Relaxed structures: SrCaSn2Te4

In SrCaSn2Te4, a fraction x of the Te atoms was replaced by S. Every composition used one cell of 8 atoms with 4 of these sites, and the atoms and the lattice relaxed.

SrCaSn2Te4 (P2/m), relaxed in vdW-DF2 (VASP):
{"group": "P2/m", "cell": {"a": 8.204, "b": 4.735, "c": 8.221, "beta": 109.4}, "sites": [["Ca", "1e", 0.5, 0.5, 0], ["Sn", "1f", 0, 0.5, 0.5], ["Sn", "1g", 0.5, 0, 0.5], ["Sr", "1a", 0, 0, 0], ["Te", "2m", 0.2583, 0, 0.7545], ["Te", "2n", 0.2568, 0.5, 0.2495]]}

SrCaSn2Te4 (P2/m), relaxed in optB86b-vdW (VASP):
{"group": "P2/m", "cell": {"a": 7.886, "b": 4.552, "c": 7.954, "beta": 109.27}, "sites": [["Ca", "1e", 0.5, 0.5, 0], ["Sn", "1f", 0, 0.5, 0.5], ["Sn", "1g", 0.5, 0, 0.5], ["Sr", "1a", 0, 0, 0], ["Te", "2m", 0.2563, 0, 0.7488], ["Te", "2n", 0.2586, 0.5, 0.2551]]}

SrCaSn2Te4 (P2/m), relaxed in r2SCAN+SOC (our DFT code):
{"group": "P2/m", "cell": {"a": 7.931, "b": 4.578, "c": 7.989, "beta": 109.29}, "sites": [["Ca", "1e", 0.5, 0.5, 0], ["Sn", "1f", 0, 0.5, 0.5], ["Sn", "1g", 0.5, 0, 0.5], ["Sr", "1a", 0, 0, 0], ["Te", "2m", 0.2557, 0, 0.7473], ["Te", "2n", 0.2589, 0.5, 0.2565]]}

SrCaSn2Te3S (Pm), relaxed in PBEsol (our DFT code):
{"group": "Pm", "cell": {"a": 7.685, "b": 4.429, "c": 7.701, "beta": 108.18}, "sites": [["Ca", "1b", 0.4736, 0.5, 0.9702], ["S", "1a", 0.2801, 0, 0.7725], ["Sn", "1a", 0.4829, 0, 0.5244], ["Sn", "1b", 0.9895, 0.5, 0.4873], ["Sr", "1a", 0.0182, 0, 0.9846], ["Te", "1a", 0.7509, 0, 0.2576], ["Te", "1b", 0.2624, 0.5, 0.2576], ["Te", "1b", 0.7423, 0.5, 0.7458]]}

SrCaSn2Te3S (Pm), relaxed in vdW-DF2 (VASP):
{"group": "Pm", "cell": {"a": 8.049, "b": 4.631, "c": 8.096, "beta": 107.39}, "sites": [["Ca", "1b", 0.9689, 0.5, 0.4716], ["S", "1a", 0.7909, 0, 0.2954], ["Sn", "1a", 0.5354, 0, 0.478], ["Sn", "1b", 0.4681, 0.5, 0.9716], ["Sr", "1a", 0.9829, 0, 0.0238], ["Te", "1a", 0.2466, 0, 0.7524], ["Te", "1b", 0.2536, 0.5, 0.261], ["Te", "1b", 0.7536, 0.5, 0.7463]]}

SrCaSn2Te3S (Pm), relaxed in HSE06 (our DFT code):
{"group": "Pm", "cell": {"a": 7.795, "b": 4.481, "c": 7.863, "beta": 107.46}, "sites": [["Ca", "1b", 0.9738, 0.5, 0.4762], ["S", "1a", 0.7827, 0, 0.2948], ["Sn", "1a", 0.5362, 0, 0.4772], ["Sn", "1b", 0.47, 0.5, 0.9758], ["Sr", "1a", 0.9809, 0, 0.021], ["Te", "1a", 0.2533, 0, 0.7555], ["Te", "1b", 0.258, 0.5, 0.2589], ["Te", "1b", 0.7451, 0.5, 0.7408]]}

SrCaSn2Te2S2 (P2/m), unstable to distortion according to a learned potential, relaxed in PBEsol (our DFT code):
{"group": "P2/m", "cell": {"a": 7.486, "b": 4.346, "c": 7.552, "beta": 108.54}, "sites": [["Ca", "1e", 0.5, 0.5, 0], ["S", "2m", 0.2574, 0, 0.7539], ["Sn", "1f", 0, 0.5, 0.5], ["Sn", "1g", 0.5, 0, 0.5], ["Sr", "1a", 0, 0, 0], ["Te", "2n", 0.2593, 0.5, 0.2554]]}

SrCaSn2Te2S2 (P2/m), unstable to distortion according to a learned potential, relaxed in vdW-DF2 (VASP):
{"group": "P2/m", "cell": {"a": 7.816, "b": 4.545, "c": 7.841, "beta": 108.55}, "sites": [["Ca", "1e", 0.5, 0.5, 0], ["S", "2m", 0.2613, 0, 0.7658], ["Sn", "1f", 0, 0.5, 0.5], ["Sn", "1g", 0.5, 0, 0.5], ["Sr", "1a", 0, 0, 0], ["Te", "2n", 0.2573, 0.5, 0.2515]]}

SrCaSn2Te2S2 (P2/m), unstable to distortion according to a learned potential, relaxed in optB86b-vdW (VASP):
{"group": "P2/m", "cell": {"a": 7.553, "b": 4.384, "c": 7.608, "beta": 108.58}, "sites": [["Ca", "1e", 0.5, 0.5, 0], ["S", "2m", 0.2589, 0, 0.7573], ["Sn", "1f", 0, 0.5, 0.5], ["Sn", "1g", 0.5, 0, 0.5], ["Sr", "1a", 0, 0, 0], ["Te", "2n", 0.2588, 0.5, 0.2545]]}

SrCaSn2Te2S2 (P2/m), unstable to distortion according to a learned potential, relaxed in r2SCAN+SOC (our DFT code):
{"group": "P2/m", "cell": {"a": 7.587, "b": 4.406, "c": 7.634, "beta": 108.56}, "sites": [["Ca", "1e", 0.5, 0.5, 0], ["S", "2m", 0.2583, 0, 0.7562], ["Sn", "1f", 0, 0.5, 0.5], ["Sn", "1g", 0.5, 0, 0.5], ["Sr", "1a", 0, 0, 0], ["Te", "2n", 0.2592, 0.5, 0.256]]}

SrCaSn2Te2S2 (P2/m), unstable to distortion according to a learned potential, relaxed in HSE06 (our DFT code):
{"group": "P2/m", "cell": {"a": 7.581, "b": 4.402, "c": 7.625, "beta": 108.6}, "sites": [["Ca", "1e", 0.5, 0.5, 0], ["S", "2m", 0.2568, 0, 0.7539], ["Sn", "1f", 0, 0.5, 0.5], ["Sn", "1g", 0.5, 0, 0.5], ["Sr", "1a", 0, 0, 0], ["Te", "2n", 0.2591, 0.5, 0.2559]]}

SrCaSn2TeS3 (Pm), relaxed in PBEsol (our DFT code):
{"group": "Pm", "cell": {"a": 7.334, "b": 4.189, "c": 7.43, "beta": 108.77}, "sites": [["Ca", "1b", 0.493, 0.5, 0.0101], ["S", "1a", 0.2421, 0, 0.7594], ["S", "1a", 0.7199, 0, 0.2334], ["S", "1b", 0.2635, 0.5, 0.2366], ["Sn", "1a", 0.4963, 0, 0.4573], ["Sn", "1b", 0.0321, 0.5, 0.5332], ["Sr", "1a", 0.0115, 0, 0.0316], ["Te", "1b", 0.7416, 0.5, 0.7384]]}

SrCaSn2TeS3 (Pm), relaxed in vdW-DF2 (VASP):
{"group": "Pm", "cell": {"a": 7.664, "b": 4.351, "c": 7.814, "beta": 108.16}, "sites": [["Ca", "1b", 0.4924, 0.5, 0.0117], ["S", "1a", 0.2424, 0, 0.7712], ["S", "1a", 0.7074, 0, 0.2148], ["S", "1b", 0.2591, 0.5, 0.2268], ["Sn", "1a", 0.5019, 0, 0.4448], ["Sn", "1b", 0.0452, 0.5, 0.5564], ["Sr", "1a", 0.0092, 0, 0.0347], ["Te", "1b", 0.7424, 0.5, 0.7396]]}

SrCaSn2TeS3 (Pm), relaxed in HSE06 (our DFT code):
{"group": "Pm", "cell": {"a": 7.52, "b": 4.198, "c": 7.676, "beta": 108.31}, "sites": [["Ca", "1b", 0.4928, 0.5, 0.0069], ["S", "1a", 0.2349, 0, 0.771], ["S", "1a", 0.7055, 0, 0.2193], ["S", "1b", 0.2695, 0.5, 0.2286], ["Sn", "1a", 0.4995, 0, 0.4363], ["Sn", "1b", 0.0433, 0.5, 0.564], ["Sr", "1a", 0.0086, 0, 0.0374], ["Te", "1b", 0.7459, 0.5, 0.7363]]}

SrCaSn2S4 (P2/m), relaxed in PBEsol (our DFT code):
{"group": "P2/m", "cell": {"a": 7.095, "b": 4.096, "c": 7.157, "beta": 109.26}, "sites": [["Ca", "1e", 0.5, 0.5, 0], ["S", "2m", 0.2589, 0, 0.7555], ["S", "2n", 0.2569, 0.5, 0.2484], ["Sn", "1f", 0, 0.5, 0.5], ["Sn", "1g", 0.5, 0, 0.5], ["Sr", "1a", 0, 0, 0]]}

SrCaSn2S4 (P2/m), relaxed in vdW-DF2 (VASP):
{"group": "P2/m", "cell": {"a": 7.381, "b": 4.261, "c": 7.404, "beta": 109.38}, "sites": [["Ca", "1e", 0.5, 0.5, 0], ["S", "2m", 0.261, 0, 0.7612], ["S", "2n", 0.2553, 0.5, 0.243], ["Sn", "1f", 0, 0.5, 0.5], ["Sn", "1g", 0.5, 0, 0.5], ["Sr", "1a", 0, 0, 0]]}

SrCaSn2S4 (P2/m), relaxed in optB86b-vdW (VASP):
{"group": "P2/m", "cell": {"a": 7.154, "b": 4.13, "c": 7.202, "beta": 109.31}, "sites": [["Ca", "1e", 0.5, 0.5, 0], ["S", "2m", 0.2596, 0, 0.757], ["S", "2n", 0.2567, 0.5, 0.2472], ["Sn", "1f", 0, 0.5, 0.5], ["Sn", "1g", 0.5, 0, 0.5], ["Sr", "1a", 0, 0, 0]]}

SrCaSn2S4 (P2/m), relaxed in r2SCAN+SOC (our DFT code):
{"group": "P2/m", "cell": {"a": 7.183, "b": 4.146, "c": 7.227, "beta": 109.31}, "sites": [["Ca", "1e", 0.5, 0.5, 0], ["S", "2m", 0.2589, 0, 0.7556], ["S", "2n", 0.257, 0.5, 0.2484], ["Sn", "1f", 0, 0.5, 0.5], ["Sn", "1g", 0.5, 0, 0.5], ["Sr", "1a", 0, 0, 0]]}

SrCaSn2S4 (P2/m), relaxed in HSE06 (our DFT code):
{"group": "P2/m", "cell": {"a": 7.181, "b": 4.145, "c": 7.224, "beta": 109.32}, "sites": [["Ca", "1e", 0.5, 0.5, 0], ["S", "2m", 0.2581, 0, 0.755], ["S", "2n", 0.2565, 0.5, 0.2489], ["Sn", "1f", 0, 0.5, 0.5], ["Sn", "1g", 0.5, 0, 0.5], ["Sr", "1a", 0, 0, 0]]}
